Relaxed structures: BiSbTe3

In a sheet of BiSbTe3, every Te atom was replaced by S or Se. Each began in the structure of BiSbTe3, and the atoms and the in-plane lattice relaxed within its symmetry.

A sheet of BiSbTe3, relaxed in PBE (VASP):
5
Lattice="4.3701 0 0 -2.185 3.7846 0 0 0 20.4372" pbc="T T F"
Te 0 2.523 6.469
Sb 2.185 1.262 8.143
Te 0 0 10.114
Bi 0 2.523 12.208
Te 2.185 1.262 13.965

A sheet of BiSbTe3, relaxed in r2SCAN+D3(BJ) (VASP):
5
Lattice="4.3151 0 0 -2.1575 3.737 0 0 0 20.4372" pbc="T T F"
Te 0 2.491 6.478
Sb 2.158 1.246 8.151
Te 0 0 10.115
Bi 0 2.491 12.2
Te 2.158 1.246 13.953

A sheet of BiSbTe3, relaxed in PBE+D3(BJ) (CP2K):
5
Lattice="4.3145 0 0 -2.1573 3.7365 0 0 0 20.4372" pbc="T T F"
Te 0 2.491 6.449
Sb 2.157 1.245 8.156
Te 0 0 10.118
Bi 0 2.491 12.196
Te 2.157 1.245 13.981

A sheet of BiSbS3, relaxed in PBE (VASP):
5
Lattice="3.9868 0 0 -1.9934 3.4526 0 0 0 19.6064" pbc="T T F"
S 0 2.302 6.517
Sb 1.993 1.151 7.912
S 0 0 9.708
Bi 0 2.302 11.616
S 1.993 1.151 13.096

A sheet of BiSbSe3, relaxed in PBE (VASP):
5
Lattice="4.1239 0 0 -2.0619 3.5714 0 0 0 19.9439" pbc="T T F"
Se 0 2.381 6.484
Sb 2.062 1.19 8.006
Se 0 0 9.876
Bi 0 2.381 11.858
Se 2.062 1.19 13.459

A sheet of BiSbSe3, relaxed in PBE+D3(BJ) (CP2K):
5
Lattice="4.0785 0 0 -2.0392 3.532 0 0 0 19.9439" pbc="T T F"
Se 0 2.355 6.474
Sb 2.039 1.177 8.024
Se 0 0 9.878
Bi 0 2.355 11.839
Se 2.039 1.177 13.468
